Relaxed structures: SiSeI2

In SiSeI2, every Se atom was replaced by S or Te. Each began in the structure of SiSeI2, and the atoms and the lattice relaxed within its symmetry.

SiSeI2 (C2/m), unstable to distortion according to a learned potential, relaxed in rev-vdW-DF2 (Quantum ESPRESSO) (doubtful):
{"group": "C2/m", "cell": {"a": 15.165, "b": 3.601, "c": 10.645, "beta": 117.91}, "sites": [["I", "4i", 0.0449, 0.5, 0.8564], ["I", "4i", 0.1064, 0, 0.5791], ["Se", "4i", 0.1986, 0, 0.224], ["Si", "4i", 0.1937, 0, 0.0094]]}

SiSI2 (C2/m), unstable to distortion according to a learned potential, relaxed in rev-vdW-DF2 (Quantum ESPRESSO) (doubtful):
{"group": "C2/m", "cell": {"a": 14.938, "b": 3.593, "c": 11.085, "beta": 120.68}, "sites": [["I", "4i", 0.0356, 0.5, 0.851], ["I", "4i", 0.1083, 0, 0.5933], ["S", "4i", 0.1997, 0, 0.201], ["Si", "4i", 0.1911, 0, 0.0082]]}

SiSI2 (C2/m), held on the lattice of SiSeI2, relaxed in rev-vdW-DF2 (Quantum ESPRESSO) (doubtful):
{"group": "C2/m", "cell": {"a": 15.171, "b": 3.6, "c": 10.65, "beta": 117.9}, "sites": [["I", "4i", 0.0454, 0.5, 0.8605], ["I", "4i", 0.1047, 0, 0.582], ["S", "4i", 0.2045, 0, 0.2165], ["Si", "4i", 0.1946, 0, 0.0155]]}
